Relaxed structures: C52H32N6

Hydrostatic pressure was applied to C52H32N6. The atoms and the lattice relaxed at each pressure.

C52H32N6 (P-1), relaxed in rVV10 (our DFT code):
{"group": "P-1", "cell": {"a": 8.27, "b": 8.666, "c": 14.498, "alpha": 86.73, "beta": 81.52, "gamma": 62.29}, "sites": [["C", "2i", 0.0197, 0.9963, 0.1732], ["C", "2i", 0.0295, 0.1598, 0.573], ["C", "2i", 0.0469, 0.1086, 0.1089], ["C", "2i", 0.0655, 0.0047, 0.5279], ["C", "2i", 0.0827, 0.4161, 0.2433], ["C", "2i", 0.0882, 0.35, 0.3339], ["C", "2i", 0.1218, 0.813, 0.1589], ["C", "2i", 0.1541, 0.1701, 0.6239], ["C", "2i", 0.1821, 0.0407, 0.0292], ["C", "2i", 0.2341, 0.3358, 0.1748], ["C", "2i", 0.236, 0.8594, 0.5384], ["C", "2i", 0.2458, 0.2033, 0.3553], ["C", "2i", 0.2511, 0.743, 0.081], ["C", "2i", 0.2857, 0.8555, 0.0153], ["C", "2i", 0.3235, 0.0229, 0.6346], ["C", "2i", 0.3405, 0.084, 0.8932], ["C", "2i", 0.346, 0.3693, 0.8682], ["C", "2i", 0.3624, 0.8671, 0.5892], ["C", "2i", 0.3685, 0.2132, 0.8303], ["C", "2i", 0.3687, 0.4949, 0.8115], ["C", "2i", 0.3939, 0.1868, 0.1949], ["C", "2i", 0.3975, 0.1224, 0.2863], ["C", "2i", 0.4105, 0.4689, 0.7147], ["C", "2i", 0.4128, 0.1882, 0.7328], ["C", "2i", 0.432, 0.3161, 0.6755], ["C", "2i", 0.4488, 0.8969, 0.8803], ["H", "2i", 0.031, 0.7506, 0.8822], ["H", "2i", 0.031, 0.5893, 0.6125], ["H", "2i", 0.0414, 0.4727, 0.7752], ["H", "2i", 0.0808, 0.9521, 0.7643], ["H", "2i", 0.0982, 0.7269, 0.2106], ["H", "2i", 0.0999, 0.7221, 0.4308], ["H", "2i", 0.1179, 0.2927, 0.6577], ["H", "2i", 0.2281, 0.3842, 0.1038], ["H", "2i", 0.2527, 0.1494, 0.4251], ["H", "2i", 0.273, 0.735, 0.5059], ["H", "2i", 0.3132, 0.3886, 0.9435], ["H", "2i", 0.3315, 0.6026, 0.0694], ["H", "2i", 0.3584, 0.6109, 0.8431], ["H", "2i", 0.4267, 0.5678, 0.6703], ["H", "2i", 0.4654, 0.2921, 0.6005], ["H", "2i", 0.4926, 0.7512, 0.5944], ["N", "2i", 0.213, 0.1513, 0.9675], ["N", "2i", 0.4202, 0.7877, 0.9411], ["N", "2i", 0.4418, 0.0296, 0.6918]]}

C52H32N6 (P-1), at 1 GPa, relaxed in HSE06+D3 (VASP):
{"group": "P-1", "cell": {"a": 8.152, "b": 8.482, "c": 14.31, "alpha": 86.62, "beta": 81.2, "gamma": 62.1}, "sites": [["C", "2i", 0.0165, 0.0026, 0.1744], ["C", "2i", 0.028, 0.1616, 0.5739], ["C", "2i", 0.043, 0.1153, 0.1088], ["C", "2i", 0.0658, 0.0048, 0.528], ["C", "2i", 0.0754, 0.4205, 0.2445], ["C", "2i", 0.0806, 0.3548, 0.3358], ["C", "2i", 0.1209, 0.8161, 0.1609], ["C", "2i", 0.1545, 0.1714, 0.624], ["C", "2i", 0.18, 0.0451, 0.0288], ["C", "2i", 0.2288, 0.3391, 0.1757], ["C", "2i", 0.2387, 0.8579, 0.5368], ["C", "2i", 0.24, 0.207, 0.3574], ["C", "2i", 0.2507, 0.7441, 0.0824], ["C", "2i", 0.2852, 0.8576, 0.0156], ["C", "2i", 0.3264, 0.0228, 0.6331], ["C", "2i", 0.3412, 0.0872, 0.892], ["C", "2i", 0.3484, 0.3754, 0.8657], ["C", "2i", 0.3672, 0.8657, 0.5865], ["C", "2i", 0.3705, 0.2173, 0.8281], ["C", "2i", 0.3742, 0.5005, 0.8081], ["C", "2i", 0.39, 0.1888, 0.1962], ["C", "2i", 0.3933, 0.1243, 0.2881], ["C", "2i", 0.4164, 0.1899, 0.7304], ["C", "2i", 0.4176, 0.4724, 0.711], ["C", "2i", 0.4374, 0.3181, 0.6723], ["C", "2i", 0.4508, 0.8972, 0.8796], ["H", "2i", 0.0367, 0.7416, 0.8832], ["H", "2i", 0.0405, 0.5836, 0.6104], ["H", "2i", 0.05, 0.4675, 0.7746], ["H", "2i", 0.0854, 0.9438, 0.7628], ["H", "2i", 0.0978, 0.7293, 0.2136], ["H", "2i", 0.1037, 0.7187, 0.4284], ["H", "2i", 0.1174, 0.2951, 0.6589], ["H", "2i", 0.223, 0.3873, 0.1041], ["H", "2i", 0.247, 0.1529, 0.4278], ["H", "2i", 0.2764, 0.732, 0.5036], ["H", "2i", 0.3134, 0.3963, 0.9414], ["H", "2i", 0.3323, 0.6013, 0.0711], ["H", "2i", 0.3645, 0.618, 0.8394], ["H", "2i", 0.4358, 0.5714, 0.6661], ["H", "2i", 0.4705, 0.2928, 0.5968], ["H", "2i", 0.4994, 0.2511, 0.4101], ["N", "2i", 0.2119, 0.1558, 0.9661], ["N", "2i", 0.4216, 0.7883, 0.9412], ["N", "2i", 0.445, 0.0292, 0.6901]]}

C52H32N6 (P-1), at 1.5 GPa, relaxed in HSE06+D3 (VASP):
{"group": "P-1", "cell": {"a": 7.949, "b": 8.393, "c": 14.376, "alpha": 86.83, "beta": 80.73, "gamma": 62.82}, "sites": [["C", "2i", 0.0084, 0.0063, 0.1759], ["C", "2i", 0.0309, 0.1616, 0.5739], ["C", "2i", 0.0363, 0.1186, 0.1098], ["C", "2i", 0.066, 0.4259, 0.2444], ["C", "2i", 0.0669, 0.0041, 0.5283], ["C", "2i", 0.0691, 0.3615, 0.3354], ["C", "2i", 0.1135, 0.819, 0.1626], ["C", "2i", 0.16, 0.1709, 0.624], ["C", "2i", 0.1767, 0.0472, 0.0297], ["C", "2i", 0.2223, 0.3422, 0.1754], ["C", "2i", 0.2296, 0.2128, 0.3566], ["C", "2i", 0.2406, 0.8558, 0.5375], ["C", "2i", 0.2455, 0.7457, 0.0839], ["C", "2i", 0.2827, 0.859, 0.0169], ["C", "2i", 0.3326, 0.0208, 0.6334], ["C", "2i", 0.3432, 0.0877, 0.8928], ["C", "2i", 0.3531, 0.3772, 0.8659], ["C", "2i", 0.3721, 0.8632, 0.5868], ["C", "2i", 0.3758, 0.2173, 0.8288], ["C", "2i", 0.3833, 0.5016, 0.8084], ["C", "2i", 0.3843, 0.1906, 0.1953], ["C", "2i", 0.3857, 0.1278, 0.287], ["C", "2i", 0.425, 0.1882, 0.7314], ["C", "2i", 0.4314, 0.4711, 0.7118], ["C", "2i", 0.4504, 0.3156, 0.6734], ["C", "2i", 0.4534, 0.897, 0.8806], ["H", "2i", 0.0445, 0.7377, 0.8828], ["H", "2i", 0.0543, 0.5751, 0.6105], ["H", "2i", 0.0602, 0.4613, 0.7744], ["H", "2i", 0.0891, 0.7325, 0.2157], ["H", "2i", 0.0956, 0.9389, 0.7611], ["H", "2i", 0.1016, 0.7175, 0.4285], ["H", "2i", 0.124, 0.2949, 0.659], ["H", "2i", 0.2177, 0.3894, 0.1039], ["H", "2i", 0.2353, 0.1596, 0.4268], ["H", "2i", 0.2764, 0.729, 0.5048], ["H", "2i", 0.3147, 0.4001, 0.9414], ["H", "2i", 0.327, 0.6023, 0.0726], ["H", "2i", 0.3736, 0.6204, 0.8395], ["H", "2i", 0.4535, 0.5694, 0.6669], ["H", "2i", 0.486, 0.2885, 0.5983], ["H", "2i", 0.4933, 0.2544, 0.4102], ["N", "2i", 0.211, 0.1576, 0.9668], ["N", "2i", 0.4221, 0.7885, 0.9426], ["N", "2i", 0.452, 0.0267, 0.6913]]}
